Relaxed structures: GeBiSbS4

One point defect at a time was put into GeBiSbS4: Ge-on-Bi antisite; Cu interstitial. The perfect cell has 28 atoms. Its lattice was held, and the atoms relaxed.

A neutral Ge-on-Bi antisite in GeBiSbS4 (R3m), 28-atom cell, relaxed in rVV10:
{"group": "R3m", "cell": {"a": 7.945, "c": 38.159}, "sites": [["Bi", "9b", 0.167, 0.3341, 0.3348], ["Ge", "3a", 0, 0, 0.0073], ["Ge", "3a", 0, 0, 0.4341], ["Ge", "9b", 0.1676, 0.3352, 0.767], ["S", "3a", 0, 0, 0.1307], ["S", "3a", 0, 0, 0.2863], ["S", "3a", 0, 0, 0.7097], ["S", "3a", 0, 0, 0.8644], ["S", "9b", 0.0043, 0.5021, 0.1314], ["S", "9b", 0.0086, 0.5043, 0.8665], ["S", "9b", 0.0101, 0.505, 0.2866], ["S", "9b", 0.0179, 0.509, 0.7087], ["Sb", "3a", 0, 0, 0.5775], ["Sb", "9b", 0.1689, 0.3378, 0.9016]]}

A neutral Cu interstitial in GeBiSbS4 (R3m), 28-atom cell, relaxed in rVV10:
29
Lattice="7.9449 0 0 3.9724 -6.8805 0 -3.9724 2.2935 -12.7197" pbc="T T T"
S 1.95 -3.422 -11.026
S 5.896 -3.404 -11.024
S -0.032 0.019 -11.01
S 3.939 0.022 -11.026
Sb -0.047 -2.197 -9.154
Sb 1.879 1.139 -9.154
Sb -2.004 1.157 -9.185
Sb 3.94 -2.275 -9.077
S 7.901 -4.562 -7.827
S 3.925 -4.576 -7.71
S 1.917 -1.107 -7.709
S 5.925 -1.111 -7.71
Cu 8.709 -5.028 -5.781
S 5.964 -3.443 -5.034
S 1.974 -3.312 -5.021
S 3.855 -0.053 -5.021
S -0.032 0.018 -5.008
Ge 5.92 -5.759 -3.826
Ge 4.117 -2.377 -3.823
Ge 7.947 -2.247 -3.826
Ge 10.045 -5.799 -3.745
S 3.95 -4.559 -1.735
S 7.909 -4.567 -1.733
S 1.925 -1.112 -1.723
S 5.924 -1.142 -1.735
Bi 1.949 -3.423 -0.172
Bi 5.944 -3.432 -0.153
Bi 3.939 0.024 -0.172
Bi -0.029 0.017 -0.109
